Relaxed structures: MnFeZn4

Shear strain was applied to MnFeZn4 between [100] and [001]. The strain is the decrease of the right angle between them, in hundredths of a radian. Indices refer to the conventional cell of the ordered crystal (Immm). On the hexagonal axes of the simpler crystal in which Mn and Fe aren't told apart, [001] is of the type <10-10> and [100] is of the type <11-20>. Only the atoms relaxed in the strained cells.

MnFeZn4 (Immm), spin-polarized, relaxed in PBEsol:
{"group": "Immm", "cell": {"a": 4.119, "b": 5.242, "c": 7.175}, "sites": [["Fe", "2d", 0, 0.5, 0], ["Mn", "2a", 0, 0, 0], ["Zn", "8l", 0, 0.2486, 0.3338]]}

MnFeZn4 (Immm), +1.12% shear strain between [100] and [001], spin-polarized, relaxed in PBEsol:
{"group": "C2/m", "cell": {"a": 8.234, "b": 5.243, "c": 4.12, "beta": 119.38}, "sites": [["Fe", "2b", 0, 0.5, 0], ["Mn", "2a", 0, 0, 0], ["Zn", "8j", 0.1662, 0.2514, 0.6673]]}

MnFeZn4 (Immm), +1.12% shear strain between [100] and [001], spin-polarized, relaxed in r2SCAN:
{"group": "C2/m", "cell": {"a": 8.411, "b": 5.337, "c": 4.163, "beta": 119.02}, "sites": [["Fe", "2b", 0, 0.5, 0], ["Mn", "2a", 0, 0, 0], ["Zn", "8j", 0.1653, 0.254, 0.6663]]}

MnFeZn4 (Immm), +2.25% shear strain between [100] and [001], spin-polarized, relaxed in PBEsol:
{"group": "C2/m", "cell": {"a": 8.193, "b": 5.243, "c": 4.12, "beta": 118.89}, "sites": [["Fe", "2b", 0, 0.5, 0], ["Mn", "2a", 0, 0, 0], ["Zn", "8j", 0.1662, 0.2514, 0.6684]]}

MnFeZn4 (Immm), +2.25% shear strain between [100] and [001], spin-polarized, relaxed in r2SCAN:
{"group": "C2/m", "cell": {"a": 8.37, "b": 5.337, "c": 4.163, "beta": 118.53}, "sites": [["Fe", "2b", 0, 0.5, 0], ["Mn", "2a", 0, 0, 0], ["Zn", "8j", 0.1653, 0.2539, 0.6673]]}

MnFeZn4 (Immm), +3.38% shear strain between [100] and [001], spin-polarized, relaxed in PBEsol:
{"group": "C2/m", "cell": {"a": 8.153, "b": 5.243, "c": 4.12, "beta": 118.4}, "sites": [["Fe", "2b", 0, 0.5, 0], ["Mn", "2a", 0, 0, 0], ["Zn", "8j", 0.1662, 0.2514, 0.6695]]}

MnFeZn4 (Immm), +3.38% shear strain between [100] and [001], spin-polarized, relaxed in r2SCAN:
{"group": "C2/m", "cell": {"a": 8.329, "b": 5.337, "c": 4.163, "beta": 118.03}, "sites": [["Fe", "2b", 0, 0.5, 0], ["Mn", "2a", 0, 0, 0], ["Zn", "8j", 0.1653, 0.2539, 0.6684]]}
